Relaxed structures: CuInSe2

In CuInSe2, one In atom in 8 was replaced by Ru or Ta. All runs used one cell of 32 atoms, in which the atoms and the lattice relaxed.

Ru substituting for In in CuInSe2 (I-42d), 1 in 8, spin-polarized, relaxed in r2SCAN:
{"group": "I-4", "cell": {"a": 8.185, "c": 22.994}, "sites": [["Cu", "4e", 0, 0, 0.2485], ["Cu", "4f", 0, 0.5, 0.0022], ["Cu", "8g", 0.2416, 0.2525, 0.8729], ["In", "2a", 0, 0, 0], ["In", "2b", 0, 0, 0.5], ["In", "2c", 0, 0.5, 0.25], ["In", "8g", 0.2418, 0.7494, 0.8723], ["Ru", "2d", 0, 0.5, 0.75], ["Se", "8g", 0.0138, 0.7327, 0.5624], ["Se", "8g", 0.0145, 0.2348, 0.3128], ["Se", "8g", 0.0166, 0.7381, 0.0646], ["Se", "8g", 0.0179, 0.249, 0.8056]]}

Ru substituting for In in CuInSe2 (I-42d), 1 in 8, spin-polarized, relaxed in PBEsol (doubtful):
{"group": "I-4", "cell": {"a": 8.108, "c": 22.95}, "sites": [["Cu", "4e", 0, 0, 0.2473], ["Cu", "4f", 0, 0.5, 0.003], ["Cu", "8g", 0.2443, 0.2547, 0.873], ["In", "2a", 0, 0, 0], ["In", "2b", 0, 0, 0.5], ["In", "2c", 0, 0.5, 0.25], ["In", "8g", 0.2419, 0.7488, 0.8726], ["Ru", "2d", 0, 0.5, 0.75], ["Se", "8g", 0.0158, 0.2312, 0.3122], ["Se", "8g", 0.0163, 0.7297, 0.5619], ["Se", "8g", 0.0199, 0.7361, 0.0652], ["Se", "8g", 0.0211, 0.2527, 0.8057]]}

Ru substituting for In in CuInSe2 (I-42d), 1 in 8, spin-polarized, relaxed in HSE06:
{"group": "I-4", "cell": {"a": 8.217, "c": 23.12}, "sites": [["Cu", "4e", 0, 0, 0.2492], ["Cu", "4f", 0, 0.5, 0.0025], ["Cu", "8g", 0.2421, 0.2526, 0.873], ["In", "2a", 0, 0, 0], ["In", "2b", 0, 0, 0.5], ["In", "2c", 0, 0.5, 0.25], ["In", "8g", 0.2438, 0.7483, 0.8726], ["Ru", "2d", 0, 0.5, 0.75], ["Se", "8g", 0.0112, 0.7355, 0.5623], ["Se", "8g", 0.0121, 0.238, 0.3128], ["Se", "8g", 0.0128, 0.7416, 0.0649], ["Se", "8g", 0.0135, 0.2511, 0.8058]]}

Ru substituting for In in CuInSe2 (I-42d), 1 in 8, spin-polarized, relaxed in HSE12s:
{"group": "I-4", "cell": {"a": 8.231, "c": 23.117}, "sites": [["Cu", "4e", 0, 0, 0.2496], ["Cu", "4f", 0, 0.5, 0.0024], ["Cu", "8g", 0.2424, 0.2523, 0.8731], ["In", "2a", 0, 0, 0], ["In", "2b", 0, 0, 0.5], ["In", "2c", 0, 0.5, 0.25], ["In", "8g", 0.2443, 0.7484, 0.8726], ["Ru", "2d", 0, 0.5, 0.75], ["Se", "8g", 0.0097, 0.7371, 0.5623], ["Se", "8g", 0.0107, 0.2397, 0.3128], ["Se", "8g", 0.011, 0.743, 0.0648], ["Se", "8g", 0.0114, 0.251, 0.806]]}

Ta substituting for In in CuInSe2 (I-42d), 1 in 8, spin-polarized, relaxed in r2SCAN:
{"group": "I-4", "cell": {"a": 8.193, "c": 23.301}, "sites": [["Cu", "4e", 0, 0, 0.2499], ["Cu", "4f", 0, 0.5, 0.0008], ["Cu", "8g", 0.247, 0.7473, 0.626], ["In", "2a", 0, 0, 0], ["In", "2b", 0, 0, 0.5], ["In", "2c", 0, 0.5, 0.25], ["In", "8g", 0.2485, 0.2493, 0.125], ["Se", "8g", 0.0137, 0.2436, 0.8096], ["Se", "8g", 0.0141, 0.7342, 0.5623], ["Se", "8g", 0.015, 0.2351, 0.3125], ["Se", "8g", 0.0185, 0.7363, 0.0632], ["Ta", "2d", 0, 0.5, 0.75]]}

Ta substituting for In in CuInSe2 (I-42d), 1 in 8, spin-polarized, relaxed in PBEsol:
{"group": "I-4", "cell": {"a": 8.13, "c": 23.187}, "sites": [["Cu", "4e", 0, 0, 0.2494], ["Cu", "4f", 0, 0.5, 0.0017], ["Cu", "8g", 0.2451, 0.748, 0.6261], ["In", "2a", 0, 0, 0], ["In", "2b", 0, 0, 0.5], ["In", "2c", 0, 0.5, 0.25], ["In", "8g", 0.2486, 0.2496, 0.1247], ["Se", "8g", 0.0163, 0.7312, 0.5619], ["Se", "8g", 0.0167, 0.245, 0.809], ["Se", "8g", 0.0169, 0.2325, 0.3122], ["Se", "8g", 0.0223, 0.7348, 0.0636], ["Ta", "2d", 0, 0.5, 0.75]]}

Ta substituting for In in CuInSe2 (I-42d), 1 in 8, spin-polarized, relaxed in HSE06:
{"group": "I-4", "cell": {"a": 8.23, "c": 23.427}, "sites": [["Cu", "4e", 0, 0, 0.25], ["Cu", "4f", 0, 0.5, 0.0007], ["Cu", "8g", 0.2479, 0.7484, 0.6257], ["In", "2a", 0, 0, 0], ["In", "2b", 0, 0, 0.5], ["In", "2c", 0, 0.5, 0.25], ["In", "8g", 0.2493, 0.2497, 0.125], ["Se", "8g", 0.0105, 0.2461, 0.8102], ["Se", "8g", 0.0113, 0.7377, 0.5623], ["Se", "8g", 0.0119, 0.2383, 0.3124], ["Se", "8g", 0.014, 0.7394, 0.0631], ["Ta", "2d", 0, 0.5, 0.75]]}

Ta substituting for In in CuInSe2 (I-42d), 1 in 8, spin-polarized, relaxed in HSE12s:
{"group": "I-4", "cell": {"a": 8.25, "c": 23.345}, "sites": [["Cu", "4e", 0, 0, 0.25], ["Cu", "4f", 0, 0.5, 0.0002], ["Cu", "8g", 0.247, 0.2512, 0.8741], ["In", "2a", 0, 0, 0], ["In", "2b", 0, 0, 0.5], ["In", "2c", 0, 0.5, 0.25], ["In", "8g", 0.2486, 0.249, 0.125], ["Se", "8g", 0.0079, 0.2445, 0.8104], ["Se", "8g", 0.0096, 0.7399, 0.5626], ["Se", "8g", 0.0099, 0.2402, 0.3126], ["Se", "8g", 0.0122, 0.7405, 0.0627], ["Ta", "2d", 0, 0.5, 0.75]]}
